Relaxed structures: Ti3TaIn2

In Ti3TaIn2, every Ta atom was replaced by Mo, Hf or W. Each began in the structure of Ti3TaIn2, and the atoms and the lattice relaxed within its symmetry.

Ti3TaIn2 (P4/mmm), relaxed in r2SCAN-L (VASP):
{"group": "P4/mmm", "cell": {"a": 3.321, "c": 10.137}, "sites": [["In", "2h", 0.5, 0.5, 0.1777], ["Ta", "1d", 0.5, 0.5, 0.5], ["Ti", "1a", 0, 0, 0], ["Ti", "2g", 0, 0, 0.3515]]}

Ti3MoIn2 (P4/mmm), relaxed in PBEsol (our DFT code):
{"group": "P4/mmm", "cell": {"a": 3.235, "c": 10.031}, "sites": [["In", "2h", 0.5, 0.5, 0.181], ["Mo", "1d", 0.5, 0.5, 0.5], ["Ti", "1a", 0, 0, 0], ["Ti", "2g", 0, 0, 0.3613]]}

Ti3MoIn2 (P4/mmm), relaxed in r2SCAN+SOC (our DFT code):
{"group": "P4/mmm", "cell": {"a": 3.264, "c": 10.103}, "sites": [["In", "2h", 0.5, 0.5, 0.1813], ["Mo", "1d", 0.5, 0.5, 0.5], ["Ti", "1a", 0, 0, 0], ["Ti", "2g", 0, 0, 0.3611]]}

Ti3MoIn2 (P4/mmm), relaxed in r2SCAN-L (VASP):
{"group": "P4/mmm", "cell": {"a": 3.272, "c": 10.13}, "sites": [["In", "2h", 0.5, 0.5, 0.1811], ["Mo", "1d", 0.5, 0.5, 0.5], ["Ti", "1a", 0, 0, 0], ["Ti", "2g", 0, 0, 0.361]]}

Ti3HfIn2 (P4/mmm), relaxed in PBEsol (our DFT code):
{"group": "P4/mmm", "cell": {"a": 2.987, "c": 12.674}, "sites": [["Hf", "1d", 0.5, 0.5, 0.5], ["In", "2h", 0.5, 0.5, 0.1638], ["Ti", "1a", 0, 0, 0], ["Ti", "2g", 0, 0, 0.334]]}

Ti3HfIn2 (P4/mmm), relaxed in r2SCAN+SOC (our DFT code):
{"group": "P4/mmm", "cell": {"a": 3.011, "c": 12.823}, "sites": [["Hf", "1d", 0.5, 0.5, 0.5], ["In", "2h", 0.5, 0.5, 0.1636], ["Ti", "1a", 0, 0, 0], ["Ti", "2g", 0, 0, 0.3341]]}

Ti3HfIn2 (P4/mmm), relaxed in r2SCAN-L (VASP):
{"group": "P4/mmm", "cell": {"a": 3.014, "c": 12.854}, "sites": [["Hf", "1d", 0.5, 0.5, 0.5], ["In", "2h", 0.5, 0.5, 0.1639], ["Ti", "1a", 0, 0, 0], ["Ti", "2g", 0, 0, 0.3341]]}

Ti3WIn2 (P4/mmm), relaxed in PBEsol (our DFT code):
{"group": "P4/mmm", "cell": {"a": 3.24, "c": 10.02}, "sites": [["In", "2h", 0.5, 0.5, 0.18], ["Ti", "1a", 0, 0, 0], ["Ti", "2g", 0, 0, 0.3594], ["W", "1d", 0.5, 0.5, 0.5]]}

Ti3WIn2 (P4/mmm), relaxed in r2SCAN+SOC (our DFT code):
{"group": "P4/mmm", "cell": {"a": 3.265, "c": 10.095}, "sites": [["In", "2h", 0.5, 0.5, 0.1804], ["Ti", "1a", 0, 0, 0], ["Ti", "2g", 0, 0, 0.3593], ["W", "1d", 0.5, 0.5, 0.5]]}

Ti3WIn2 (P4/mmm), relaxed in r2SCAN-L (VASP):
{"group": "P4/mmm", "cell": {"a": 3.276, "c": 10.108}, "sites": [["In", "2h", 0.5, 0.5, 0.1802], ["Ti", "1a", 0, 0, 0], ["Ti", "2g", 0, 0, 0.3591], ["W", "1d", 0.5, 0.5, 0.5]]}
